TaB2 (R-3m)

TaB2 was derived from MoB2 (R-3m) by replacing Mo by Ta.

Method
The geometry is from r2SCAN (VASP, 520 eV cutoff) under symmetry constraints. Single-point runs followed with RPA@r2SCAN (VASP). Values from the machine-learned potential PET-OMat-S follow a separate relaxation.

Computing times, on virtual CPUs of a shared Intel Xeon server
Method | k-points | One run
r2SCAN (VASP) | 14×14×14 | 4.5 min on 1 CPU
OFR2 (VASP) | 14×14×14 | 2.7 min on 1 CPU
TPSS (VASP) | 14×14×14 | 7.2 min on 1 CPU
HSE06 (VASP) | 12×12×12 | 62 min on 16 CPUs
RPA@r2SCAN (VASP) | n/a | 44 min on 8 CPUs
PET-OMat-S | n/a | under 1 s on 1 CPU
One run is the wall time to compute the 6-atom cell from scratch, at fixed geometry with those k-points, plus any analysis of its bands, orbitals and charges, which differs between methods. HSE06 (VASP) takes its exact exchange from every second k-point along each axis. The RPA's time for a cell covers about twenty starts of its program, on the primitive cell and several k-meshes, which count as one run.

The RPA's numerical error is about 5 meV per atom in a crystal with a clear gap and 15 in one without, or at times three times that, so it doesn't resolve smaller differences. The density of states is a broadened average over interpolated bands, and can be 20% or more from the value at the Fermi level itself.

Structure
data_TaB2
_symmetry_space_group_name_H-M 'R-3m'
_symmetry_Int_Tables_number 166
_cell_length_a 3.048
_cell_length_b 3.048
_cell_length_c 21.849
_cell_angle_alpha 90
_cell_angle_beta 90
_cell_angle_gamma 120
loop_
_atom_site_label
_atom_site_fract_x
_atom_site_fract_y
_atom_site_fract_z
B1 0 0 0.18
B2 0 0 0.3342
Ta1 0 0 0.0766

Properties
Property | r2SCAN | RPA@r2SCAN | PET-OMat-S
Formation energy (eV/atom) | −0.688 | −0.685 | −0.595
Volume per atom (Å³) | 9.77 | n/a | 9.84
Bulk modulus (GPa) | n/a | n/a | 265
Density of states at E_F (states/eV per atom) | 0.10 | n/a | n/a

It has no band gap in r2SCAN, and the states at the Fermi level are mainly Ta d. It has none in HSE06 either.

Experiment
A sample of this composition has been made, with a cell that fits P6/mmm (Gasparov et al., 2001).

Stability
At 0 K, PET-OMat-S finds no imaginary vibration in a supercell of 24 atoms.